Relaxed structures: Th3B2C3

Films of Th3B2C3 with (110) faces were cut to different thicknesses. Each has the bulk's composition, and bare surfaces. Indices refer to the conventional cell of the ordered crystal (P2/m). The in-plane lattice was held at the bulk's, and all atoms relaxed.

Th3B2C3 (P2/m), relaxed in PBEsol:
{"group": "P2/m", "cell": {"a": 3.629, "b": 3.764, "c": 9.182, "beta": 100.27}, "sites": [["B", "2m", 0.1743, 0, 0.4453], ["C", "1e", 0.5, 0.5, 0], ["C", "2m", 0.1237, 0, 0.2765], ["Th", "1a", 0, 0, 0], ["Th", "2n", 0.3647, 0.5, 0.6951]]}

The (110) surface of Th3B2C3 (P2/m), 5.2 Å film, relaxed in PBEsol:
16
Lattice="9.1822 0 0 -0.647 5.1889 0 0 0 16.4911" pbc="T T F"
Th 2.939 0.503 6.702
C 2.501 3.068 6.885
B 3.986 3.143 6.873
Th 0.005 2.761 6.99
C 0.417 0.185 7.126
Th 6.22 4.972 7.177
C 6.768 2.393 7.427
B 5.209 2.181 7.62
B 4.62 0.82 8.871
C 3.061 0.608 9.064
Th 2.962 3.218 9.315
C 0.23 2.816 9.365
Th 0.642 0.24 9.501
B 5.197 5.046 9.618
C 6.681 5.122 9.606
Th 6.89 2.498 9.789

The (110) surface of Th3B2C3 (P2/m), 7.8 Å film, relaxed in PBEsol:
24
Lattice="9.1822 0 0 -0.647 5.1889 0 0 0 19.0822" pbc="T T F"
C 2.498 2.954 6.58
Th 2.915 0.408 6.709
B 3.946 2.932 6.806
C 0.476 0.141 7.028
Th -0.026 2.713 6.979
C 6.761 2.279 7.312
Th 6.174 4.936 7.404
B 5.212 2.091 7.586
B 4.666 0.774 8.995
C 3.116 0.604 9.188
Th 3.038 3.22 9.257
Th 0.647 0.271 9.541
C 0.323 2.865 9.541
Th 6.791 2.51 9.826
C 6.713 5.127 9.894
B 5.163 4.957 10.087
B 4.617 3.639 11.496
Th 3.655 0.795 11.678
C 3.068 3.451 11.771
C 0.818 0.4 12.054
Th 0.673 3.018 12.104
B 5.883 2.798 12.276
Th 7.561 0.133 12.373
C 7.331 2.776 12.503

The (110) surface of Th3B2C3 (P2/m), 10.4 Å film, relaxed in PBEsol:
32
Lattice="9.1822 0 0 -0.647 5.1889 0 0 0 21.6733" pbc="T T F"
C 2.512 3.032 6.632
Th 2.894 0.463 6.685
B 3.951 2.985 6.826
C 0.462 0.212 7.036
Th -0.033 2.761 6.98
Th 6.22 4.998 7.338
C 6.764 2.373 7.388
B 5.222 2.152 7.59
B 4.653 0.843 8.912
C 3.107 0.628 9.11
Th 3.029 3.239 9.319
C 0.368 2.879 9.401
Th 0.667 0.29 9.546
C 6.72 5.173 9.739
Th 6.769 2.547 9.926
B 5.197 5.131 9.864
Th 3.707 0.725 11.747
B 4.632 3.329 11.809
C 3.109 3.288 11.934
Th 0.627 2.981 12.127
C 0.925 0.393 12.272
Th 7.447 0.033 12.355
C 7.369 2.644 12.563
B 5.823 2.429 12.761
B 5.254 1.12 14.083
C 3.712 0.899 14.286
Th 3.609 3.463 14.335
C 0.832 3.059 14.637
Th 1.327 0.511 14.693
B 6.525 0.287 14.847
C 7.964 0.239 15.041
Th 7.582 2.809 14.989

The (110) surface of Th3B2C3 (P2/m), 13.0 Å film, relaxed in PBEsol:
40
Lattice="9.1822 0 0 -0.647 5.1889 0 0 0 24.2643" pbc="T T F"
C 2.528 2.945 6.622
Th 2.862 0.376 6.697
B 3.958 2.86 6.837
C 0.447 0.141 7.033
Th -0.063 2.689 6.998
C 6.755 2.296 7.389
Th 6.192 4.908 7.406
B 5.221 2.045 7.617
B 4.633 0.728 8.974
C 3.086 0.542 9.121
Th 2.99 3.176 9.3
C 0.337 2.824 9.421
Th 0.629 0.233 9.562
C 6.69 5.075 9.813
Th 6.774 2.459 9.949
B 5.159 4.911 10.034
B 4.635 3.475 11.61
Th 3.686 0.756 11.778
C 3.097 3.33 11.831
C 0.97 0.406 12.132
Th 0.647 3.001 12.132
C 7.379 2.671 12.434
Th 7.437 0.056 12.486
B 5.841 2.526 12.654
B 5.317 1.09 14.23
Th 3.702 3.542 14.315
C 3.786 0.927 14.451
Th 1.312 0.579 14.702
C 0.957 3.177 14.843
Th 7.486 2.825 14.964
C 8.037 0.27 15.144
B 6.49 0.085 15.291
B 5.256 3.957 16.647
Th 4.284 1.093 16.858
C 3.721 3.705 16.875
C 1.494 0.671 17.231
Th 1.357 3.313 17.266
B 6.519 3.141 17.427
Th 8.261 0.437 17.568
C 7.948 3.056 17.643
